Relaxed structures: CuS

In CuS, every S atom was replaced by O, Se or Te. Each began in the structure of CuS, and the atoms and the lattice relaxed within its symmetry.

CuS (F-43m), relaxed in PBE (GPAW):
{"group": "F-43m", "cell": {"a": 5.233}, "sites": [["Cu", "4c", 0.25, 0.25, 0.25], ["S", "4a", 0, 0, 0]]}

CuSe (F-43m), relaxed in PBEsol (VASP):
{"group": "F-43m", "cell": {"a": 5.408}, "sites": [["Cu", "4c", 0.25, 0.25, 0.25], ["Se", "4a", 0, 0, 0]]}

CuTe (F-43m), relaxed in PBEsol (VASP):
{"group": "F-43m", "cell": {"a": 5.792}, "sites": [["Cu", "4c", 0.25, 0.25, 0.25], ["Te", "4a", 0, 0, 0]]}

CuTe (F-43m), relaxed in PBE (GPAW):
{"group": "F-43m", "cell": {"a": 5.896}, "sites": [["Cu", "4c", 0.25, 0.25, 0.25], ["Te", "4a", 0, 0, 0]]}

CuSe (F-43m), held on the lattice of CuS, relaxed in PBEsol (VASP):
{"group": "F-43m", "cell": {"a": 5.129}, "sites": [["Cu", "4c", 0.25, 0.25, 0.25], ["Se", "4a", 0, 0, 0]]}

CuSe (F-43m), held on the lattice of CuS, relaxed in r2SCAN (our DFT code):
{"group": "F-43m", "cell": {"a": 5.165}, "sites": [["Cu", "4c", 0.25, 0.25, 0.25], ["Se", "4a", 0, 0, 0]]}
